Relaxed structures: HfZrSiGeO8

Shear strain was applied to HfZrSiGeO8 between [110] and [001]. The strain is the decrease of the right angle between them, in hundredths of a radian. Indices refer to the conventional cell of the ordered crystal (I-4). Only the atoms relaxed in the strained cells.

HfZrSiGeO8 (I-4), +1.12% shear strain between [110] and [001], relaxed in PBE:
12
Lattice="3.4199 0.0192 -3.4199 -3.4199 -0.0192 -3.4199 0.0298 5.3174 -3.4199" pbc="T T T"
O 0.208 3.516 -8.179
O -1.972 4.473 -7.137
O 2.024 4.499 -6.548
O -0.164 3.512 -5.497
O 0.293 0.832 -5.418
Ge -1.685 2.649 -5.133
Hf 1.734 2.669 -5.124
O -1.334 1.794 -3.604
Zr -0.002 0 -3.423
Si 3.414 0.019 -3.419
O 1.348 1.813 -3.233
O -0.296 0.831 -1.423

HfZrSiGeO8 (I-4), +2.25% shear strain between [110] and [001], relaxed in PBE:
12
Lattice="3.4199 0.0385 -3.4199 -3.4199 -0.0385 -3.4199 0.0598 5.3174 -3.4199" pbc="T T T"
O 0.23 3.519 -8.178
O -1.945 4.46 -7.139
Zr 0.056 5.317 -6.846
O 2.05 4.512 -6.55
O -0.143 3.51 -5.495
O 0.289 0.832 -5.419
Ge -1.659 2.637 -5.137
Hf 1.759 2.681 -5.119
O -1.327 1.785 -3.602
Si 3.409 0.038 -3.417
O 1.355 1.823 -3.233
O -0.296 0.83 -1.424

HfZrSiGeO8 (I-4), +3.38% shear strain between [110] and [001], relaxed in PBE:
12
Lattice="3.4199 0.0578 -3.4199 -3.4199 -0.0578 -3.4199 0.0899 5.3174 -3.4199" pbc="T T T"
O 0.253 3.521 -8.177
O -1.919 4.447 -7.141
Zr 0.083 5.315 -6.849
Si 3.492 5.374 -6.836
O 2.076 4.525 -6.553
O -0.121 3.509 -5.493
O 0.284 0.832 -5.419
Ge -1.633 2.625 -5.141
Hf 1.785 2.694 -5.113
O -1.32 1.776 -3.599
O 1.363 1.833 -3.233
O -0.295 0.829 -1.424
